Relaxed structures: Na3Bi

In Na3Bi, every Bi atom was replaced by P, As or Sb. Each began in the structure of Na3Bi, and the atoms and the lattice relaxed within its symmetry.

Na3Bi (P63/mmc), relaxed in PBE (VASP):
{"group": "P6_3/mmc", "cell": {"a": 5.472, "c": 9.731}, "sites": [["Bi", "2c", "1/3", "2/3", 0.25], ["Na", "2b", 0, 0, 0.25], ["Na", "4f", "1/3", "2/3", 0.5825]]}

Na3P (P63/mmc), relaxed in PBE (VASP):
{"group": "P6_3/mmc", "cell": {"a": 4.963, "c": 8.834}, "sites": [["Na", "2b", 0, 0, 0.25], ["Na", "4f", "1/3", "2/3", 0.5796], ["P", "2c", "1/3", "2/3", 0.25]]}

Na3As (P63/mmc), relaxed in PBE (VASP):
{"group": "P6_3/mmc", "cell": {"a": 5.09, "c": 9.057}, "sites": [["As", "2c", "1/3", "2/3", 0.25], ["Na", "2b", 0, 0, 0.25], ["Na", "4f", "1/3", "2/3", 0.5799]]}

Na3Sb (P63/mmc), held on the lattice of Na3Bi, relaxed in PBE (VASP):
{"group": "P6_3/mmc", "cell": {"a": 5.472, "c": 9.731}, "sites": [["Na", "2b", 0, 0, 0.25], ["Na", "4f", "1/3", "2/3", 0.5818], ["Sb", "2c", "1/3", "2/3", 0.25]]}
